Relaxed structures: KBiO3

One point defect at a time was put into KBiO3: O vacancy (2-fold site); K vacancy (3-fold site). The perfect cell has 60 atoms. Its lattice was held, and the atoms relaxed.

KBiO3 (Pn-3), relaxed in r2SCAN (our DFT code):
{"group": "Pn-3", "origin": 2, "cell": {"a": 10.038}, "sites": [["Bi", "12g", 0.0901, 0.25, 0.75], ["K", "4c", 0, 0, 0.5], ["K", "8e", 0.0942, 0.0942, 0.0942], ["O", "12f", 0.1102, 0.75, 0.75], ["O", "24h", 0.0376, 0.747, 0.4139]]}

KBiO3 (Pn-3), relaxed in PBEsol (our DFT code):
{"group": "Pn-3", "origin": 2, "cell": {"a": 10.034}, "sites": [["Bi", "12g", 0.09, 0.25, 0.75], ["K", "4c", 0, 0, 0.5], ["K", "8e", 0.0942, 0.0942, 0.0942], ["O", "12f", 0.1093, 0.75, 0.75], ["O", "24h", 0.0368, 0.7471, 0.416]]}

KBiO3 (Pn-3), relaxed in r2SCAN+D4 (our DFT code):
{"group": "Pn-3", "origin": 2, "cell": {"a": 10.006}, "sites": [["Bi", "12g", 0.0898, 0.25, 0.75], ["K", "4c", 0, 0, 0.5], ["K", "8e", 0.0949, 0.0949, 0.0949], ["O", "12f", 0.1098, 0.75, 0.75], ["O", "24h", 0.0375, 0.747, 0.4147]]}

KBiO3 (Pn-3), relaxed in optB88-vdW (SIESTA):
{"group": "Pn-3", "origin": 2, "cell": {"a": 10.226}, "sites": [["Bi", "12g", 0.0883, 0.25, 0.75], ["K", "4c", 0, 0, 0.5], ["K", "8e", 0.0957, 0.0957, 0.0957], ["O", "12f", 0.1071, 0.75, 0.75], ["O", "24h", 0.0349, 0.7469, 0.4217]]}

A neutral O vacancy (2-fold site) in KBiO3 (Pn-3), 60-atom cell, relaxed in r2SCAN (our DFT code):
59
Lattice="10.0385 0 0 0 10.0385 0 0 0 10.0385" pbc="T T T"
O 3.604 0 0
O 6.419 0 0
O 3.368 2.889 0.043
Bi 3.41 5.019 0
Bi 6.616 5.019 0
O 10.019 6.436 0.007
Bi 5.008 8.435 0.001
O 6.656 7.154 0.099
O 5.012 5.015 1.402
K 8.529 8.503 1.537
K 1.597 1.581 1.577
O 2.123 5.003 1.639
Bi 10.03 5.014 1.584
O 7.889 4.999 1.654
O 5.009 1.663 2.126
O 4.974 8.415 2.122
K 7.621 2.379 2.379
K 2.439 7.576 2.444
O 0.016 3.385 2.856
O 9.927 6.626 2.883
K 6.527 6.726 3.33
O 7.13 9.953 3.349
O 2.883 0.042 3.362
Bi 5.005 0.016 3.411
K 3.529 3.503 3.444
O 0.003 10.027 3.627
Bi 1.62 0 5.019
Bi 8.402 0 5.019
O 5.014 1.4 5.026
O 1.713 2.118 4.997
O 8.372 2.137 5.005
Bi 0.096 3.359 5.006
O 1.479 5.019 5.019
Bi 0.096 6.68 5.033
O 1.713 7.92 5.041
O 8.372 7.902 5.033
O 5.014 8.639 5.013
O 0.003 0.012 6.412
K 3.529 6.536 6.594
Bi 5.005 10.023 6.627
O 7.13 0.085 6.69
K 6.527 3.312 6.708
O 2.883 9.996 6.677
O 9.927 3.413 7.155
O 0.016 6.654 7.182
K 2.439 2.462 7.594
K 7.621 7.66 7.659
O 4.974 1.624 7.916
O 5.009 8.376 7.912
O 2.123 5.036 8.4
O 7.889 5.04 8.384
K 8.529 1.536 8.501
Bi 10.03 5.024 8.454
K 1.597 8.458 8.461
O 5.012 5.024 8.636
O 6.656 2.884 9.939
Bi 5.008 1.604 10.037
O 10.019 3.602 10.031
O 3.368 7.149 9.996

A neutral O vacancy (2-fold site) in KBiO3 (Pn-3), 60-atom cell, relaxed in PBEsol (our DFT code):
59
Lattice="10.0337 0 0 0 10.0337 0 0 0 10.0337" pbc="T T T"
O 3.589 0 0
O 6.424 0 0
Bi 5.004 1.606 0
Bi 3.394 5.017 0
Bi 6.607 5.017 0
O 10.016 6.445 0.01
Bi 5.004 8.428 0
O 3.337 2.882 0.064
O 6.672 7.155 0.102
O 4.999 5.015 1.411
K 8.518 8.496 1.511
K 1.582 1.576 1.577
Bi 10.016 5.01 1.592
O 2.122 5.011 1.672
O 7.87 4.993 1.674
O 5.024 1.68 2.129
O 4.964 8.379 2.124
K 7.595 2.391 2.383
K 2.416 7.601 2.398
O 10.022 3.357 2.866
O 9.875 6.633 2.905
O 2.895 0.048 3.321
K 6.525 6.723 3.311
O 7.153 9.939 3.315
Bi 5.021 0.009 3.402
K 3.57 3.489 3.398
O 0.032 10.018 3.631
Bi 1.673 0 5.017
Bi 8.402 0 5.017
O 5.035 1.405 5.019
O 1.818 2.124 5.004
O 8.335 2.154 4.994
Bi 0.118 3.255 5.002
O 1.301 5.017 5.017
Bi 0.118 6.779 5.032
O 1.818 7.91 5.029
O 8.335 7.879 5.04
O 5.035 8.628 5.015
O 0.032 0.016 6.403
K 3.57 6.544 6.636
Bi 5.021 10.025 6.631
O 7.153 0.095 6.718
K 6.525 3.31 6.723
O 2.895 9.986 6.713
O 9.875 3.401 7.129
O 10.022 6.677 7.168
K 2.416 2.432 7.635
K 7.595 7.643 7.65
O 4.964 1.655 7.909
O 5.024 8.353 7.904
O 2.122 5.022 8.362
O 7.87 5.041 8.359
Bi 10.016 5.024 8.442
K 8.518 1.538 8.522
K 1.582 8.458 8.457
O 4.999 5.019 8.623
O 6.672 2.879 9.932
O 10.016 3.589 10.023
O 3.337 7.152 9.969

A neutral O vacancy (2-fold site) in KBiO3 (Pn-3), 60-atom cell, relaxed in r2SCAN+D4 (our DFT code):
59
Lattice="10.0062 0 0 0 10.0062 0 0 0 10.0062" pbc="T T T"
O 3.588 0 0
O 6.404 0 0
O 3.35 2.879 0.041
Bi 3.398 5.003 0
Bi 6.6 5.003 0
O 9.987 6.419 0.008
Bi 4.993 8.404 0.002
O 6.644 7.132 0.101
O 4.998 4.998 1.402
K 8.51 8.483 1.528
K 1.584 1.566 1.562
O 2.118 4.987 1.641
Bi 10 4.998 1.582
O 7.864 4.98 1.658
O 4.994 1.666 2.121
O 4.956 8.38 2.117
K 7.602 2.366 2.368
K 2.433 7.548 2.443
O 0.023 3.364 2.843
O 9.899 6.615 2.87
O 2.869 0.043 3.345
K 6.503 6.696 3.329
O 7.106 9.919 3.332
Bi 4.986 0.017 3.398
K 3.517 3.496 3.444
O 10.005 9.995 3.608
Bi 1.61 0 5.003
Bi 8.371 0 5.003
O 4.995 1.4 5.01
O 1.702 2.115 4.982
O 8.34 2.134 4.987
Bi 0.09 3.361 4.989
O 1.5 5.003 5.003
Bi 0.09 6.645 5.017
O 1.702 7.891 5.024
O 8.34 7.872 5.019
O 4.995 8.607 4.996
O 10.005 0.012 6.398
K 3.517 6.51 6.563
Bi 4.986 9.99 6.608
O 7.106 0.087 6.674
K 6.503 3.31 6.678
O 2.869 9.963 6.661
O 9.899 3.392 7.136
O 0.023 6.643 7.163
K 2.433 2.458 7.564
K 7.602 7.64 7.638
O 4.956 1.626 7.889
O 4.994 8.34 7.886
O 7.864 5.026 8.348
O 2.118 5.019 8.365
Bi 10 5.008 8.424
K 1.584 8.44 8.444
K 8.51 1.523 8.478
O 4.998 5.008 8.604
O 6.644 2.874 9.905
Bi 4.993 1.602 10.004
O 9.987 3.587 9.999
O 3.35 7.127 9.965

A neutral O vacancy (2-fold site) in KBiO3 (Pn-3), 60-atom cell, relaxed in optB88-vdW (SIESTA):
59
Lattice="10.2256 0 0 0 10.2256 0 0 0 10.2256" pbc="T T T"
O 3.632 0 0
O 6.575 0 0
Bi 3.448 5.113 0
Bi 6.758 5.113 0
O 10.219 6.593 0.02
Bi 5.101 8.572 0.006
O 3.346 2.919 0.082
O 6.86 7.312 0.149
O 5.102 5.103 1.459
K 8.724 8.686 1.507
K 1.606 1.582 1.575
Bi 10.217 5.096 1.646
O 8.016 5.047 1.771
O 2.183 5.125 1.774
O 5.143 1.765 2.186
O 5.015 8.483 2.19
K 7.767 2.393 2.381
K 2.409 7.785 2.406
O 0.019 3.332 2.9
O 10.008 6.809 2.968
O 2.925 0.075 3.332
O 7.312 10.09 3.322
K 6.658 6.846 3.356
Bi 5.116 0.007 3.45
K 3.656 3.558 3.481
O 0.029 10.198 3.678
O 8.43 2.24 5.049
Bi 1.723 0 5.113
Bi 8.54 0 5.113
O 5.134 1.451 5.111
O 1.908 2.194 5.132
Bi 0.109 3.28 5.088
O 1.282 5.113 5.113
Bi 0.109 6.945 5.137
O 1.908 8.032 5.093
O 5.134 8.774 5.114
O 8.43 7.986 5.177
O 0.029 0.027 6.548
K 3.656 6.667 6.745
Bi 5.116 10.218 6.775
O 7.312 0.135 6.903
K 6.658 3.379 6.869
O 2.925 10.15 6.894
O 10.008 3.417 7.257
O 0.019 6.894 7.326
K 2.409 2.441 7.819
K 7.767 7.832 7.845
O 5.015 1.743 8.035
O 5.143 8.461 8.039
O 2.183 5.101 8.452
O 8.016 5.178 8.455
Bi 10.217 5.13 8.579
K 8.724 1.539 8.719
K 1.606 8.643 8.65
O 5.102 5.123 8.767
O 6.86 2.913 10.076
O 3.346 7.306 10.143
Bi 5.101 1.654 10.22
O 10.219 3.633 10.206

A neutral K vacancy (3-fold site) in KBiO3 (Pn-3), 60-atom cell, spin-polarized, relaxed in r2SCAN (our DFT code):
{"group": "R3", "cell": {"a": 14.197, "c": 17.387}, "sites": [["Bi", "9b", 0.0504, 0.4454, 0.9479], ["Bi", "9b", 0.0567, 0.4481, 0.4488], ["Bi", "9b", 0.1129, 0.7248, 0.387], ["Bi", "9b", 0.1135, 0.7282, 0.8876], ["K", "3a", 0, 0, 0.2874], ["K", "3a", 0, 0, 0.7523], ["K", "9b", 0.0227, 0.5107, 0.7474], ["K", "9b", 0.1004, 0.8965, 0.548], ["K", "9b", 0.2042, 0.1017, 0.9524], ["O", "9b", 0.0112, 0.6945, 0.9824], ["O", "9b", 0.0132, 0.6517, 0.1506], ["O", "9b", 0.0297, 0.3481, 0.1837], ["O", "9b", 0.0314, 0.3427, 0.6827], ["O", "9b", 0.0771, 0.8724, 0.2138], ["O", "9b", 0.0806, 0.8733, 0.7075], ["O", "9b", 0.0886, 0.5437, 0.0479], ["O", "9b", 0.0969, 0.5491, 0.5482], ["O", "9b", 0.199, 0.4505, 0.961], ["O", "9b", 0.2065, 0.4571, 0.4625], ["O", "9b", 0.2104, 0.7894, 0.7876], ["O", "9b", 0.2146, 0.7853, 0.2878]]}

A neutral K vacancy (3-fold site) in KBiO3 (Pn-3), 60-atom cell, spin-polarized, relaxed in PBEsol (our DFT code):
{"group": "R3", "cell": {"a": 14.19, "c": 17.379}, "sites": [["Bi", "9b", 0.0501, 0.4453, 0.948], ["Bi", "9b", 0.0568, 0.4481, 0.4489], ["Bi", "9b", 0.1132, 0.7246, 0.387], ["Bi", "9b", 0.1132, 0.7283, 0.8877], ["K", "3a", 0, 0, 0.2806], ["K", "3a", 0, 0, 0.7516], ["K", "9b", 0.0169, 0.5079, 0.7486], ["K", "9b", 0.1006, 0.8963, 0.5479], ["K", "9b", 0.2039, 0.1013, 0.953], ["O", "9b", 0.011, 0.696, 0.9833], ["O", "9b", 0.0144, 0.6513, 0.1512], ["O", "9b", 0.0306, 0.3502, 0.1836], ["O", "9b", 0.0324, 0.3447, 0.6827], ["O", "9b", 0.0776, 0.8728, 0.2125], ["O", "9b", 0.0811, 0.8747, 0.7063], ["O", "9b", 0.0887, 0.5436, 0.0484], ["O", "9b", 0.0976, 0.5495, 0.5486], ["O", "9b", 0.2004, 0.4522, 0.9615], ["O", "9b", 0.208, 0.4586, 0.4635], ["O", "9b", 0.2104, 0.7891, 0.7872], ["O", "9b", 0.2152, 0.7848, 0.2873]]}

A neutral K vacancy (3-fold site) in KBiO3 (Pn-3), 60-atom cell, spin-polarized, relaxed in r2SCAN+D4 (our DFT code):
{"group": "R3", "cell": {"a": 14.151, "c": 17.331}, "sites": [["Bi", "9b", 0.0507, 0.4453, 0.9478], ["Bi", "9b", 0.0567, 0.448, 0.4486], ["Bi", "9b", 0.1126, 0.7247, 0.3872], ["Bi", "9b", 0.1139, 0.7279, 0.8876], ["K", "3a", 0, 0, 0.2929], ["K", "3a", 0, 0, 0.7526], ["K", "9b", 0.0276, 0.5131, 0.7465], ["K", "9b", 0.1001, 0.8969, 0.5477], ["K", "9b", 0.2033, 0.1013, 0.9522], ["O", "9b", 0.0106, 0.6945, 0.9823], ["O", "9b", 0.0138, 0.6947, 0.4839], ["O", "9b", 0.0303, 0.3483, 0.183], ["O", "9b", 0.032, 0.3429, 0.6821], ["O", "9b", 0.0769, 0.8738, 0.214], ["O", "9b", 0.0806, 0.8738, 0.7073], ["O", "9b", 0.0892, 0.5439, 0.0481], ["O", "9b", 0.097, 0.5492, 0.5482], ["O", "9b", 0.1991, 0.45, 0.9619], ["O", "9b", 0.2068, 0.4569, 0.4628], ["O", "9b", 0.2108, 0.7892, 0.7873], ["O", "9b", 0.2146, 0.7853, 0.2877]]}

A neutral K vacancy (3-fold site) in KBiO3 (Pn-3), 60-atom cell, spin-polarized, relaxed in optB88-vdW (SIESTA):
{"group": "R3", "cell": {"a": 14.461, "c": 17.711}, "sites": [["Bi", "9b", 0.0509, 0.4452, 0.9471], ["Bi", "9b", 0.0564, 0.2757, 0.7816], ["Bi", "9b", 0.1121, 0.7231, 0.3875], ["Bi", "9b", 0.1138, 0.7275, 0.8883], ["K", "3a", 0, 0, 0.2861], ["K", "3a", 0, 0, 0.7532], ["K", "9b", 0.0219, 0.51, 0.7477], ["K", "9b", 0.0993, 0.8966, 0.5475], ["K", "9b", 0.2009, 0.0995, 0.9535], ["O", "9b", 0.0085, 0.6986, 0.9834], ["O", "9b", 0.0119, 0.698, 0.4851], ["O", "9b", 0.0346, 0.3543, 0.1816], ["O", "9b", 0.0356, 0.3476, 0.6806], ["O", "9b", 0.0771, 0.8781, 0.2103], ["O", "9b", 0.0816, 0.8781, 0.7039], ["O", "9b", 0.0906, 0.5453, 0.0487], ["O", "9b", 0.099, 0.55, 0.5493], ["O", "9b", 0.2027, 0.4531, 0.9658], ["O", "9b", 0.2068, 0.0845, 0.7999], ["O", "9b", 0.2108, 0.4232, 0.7866], ["O", "9b", 0.2153, 0.7838, 0.2865]]}
